Nb2Sn3S6Se4 (Cm)

The starting structure is that of SnS2 (P-3m1), with 2/5 of the Sn replaced by Nb and 2/5 of the S replaced by Se in one ordered arrangement.

How was it computed?
Structure relaxed by r2SCAN+D3(BJ) in our DFT code. Also run on that structure: the hybrid HSE06+D3(BJ) (VASP). Relaxed separately: rVV10 (our DFT code) and the machine-learned potential MACE-MPA-0+D3(BJ).

Computing times, on virtual CPUs of a shared AMD EPYC server
Method | k-points | One run
r2SCAN+D3(BJ) (our DFT code) | 7×5×7 | 2.4 min on 4 CPUs
r2SCAN+D3(BJ) (VASP) | 7×5×7 | not given
rVV10 (our DFT code) | 7×5×7 | 2.4 min on 4 CPUs
MS2 (VASP) | 7×5×7 | not given
TASK (VASP) | 7×5×7 | not given
HISS (our DFT code) | 4×3×4 | 77 s on 4 CPUs
HSE06+D3(BJ) (VASP) | 4×3×4 | not given
MACE-MPA-0+D3(BJ) | n/a | under 1 s on 1 CPU
One run is the wall time to compute the 15-atom cell from scratch, at fixed geometry with those k-points, plus any analysis of its bands, orbitals and charges, which differs between methods.

The formation energy's elemental references include the S8 molecule.

What does the calculation predict?
Method | Band gap (eV) | Formation energy (eV/atom) | Volume per atom (Å³)
r2SCAN+D3(BJ) | 0.14 | −0.725 | 23.84
HSE06+D3(BJ) | 0.41 | n/a | n/a
rVV10 | 0.17 | −0.628 | 24.64
MACE-MPA-0+D3(BJ) | n/a | −0.641 | 22.84

What is known of its stability?
At 0 K, MACE-MPA-0+D3(BJ) finds it unstable, with imaginary vibration at the zone centre (down to 63i cm⁻¹).

Where are the atoms?
The crystal is monoclinic (Cm). Its primitive cell in extended XYZ format, in Å:
15
Lattice="0 3.6419 0 -0.0164 0 5.9322 16.5542 -1.8209 -0.0305" pbc="T T T"
S 14.336 1.821 4.436
S 15.482 0 1.426
S 7.879 1.821 4.406
S 9.039 0 1.248
S 5.314 1.821 1.586
S 2.167 0 1.487
Se 11.067 0 4.298
Se 12.073 1.821 1.438
Se 4.21 0 4.574
Se 1.184 1.821 4.474
Nb 9.795 1.821 5.681
Nb 3.372 1.821 0.346
Sn 16.47 1.821 5.848
Sn 13.321 0 0.002
Sn 6.609 0 0.032

Nb has 3 S at 2.30 to 2.48 and 3 Se at 2.62 to 2.82 Å.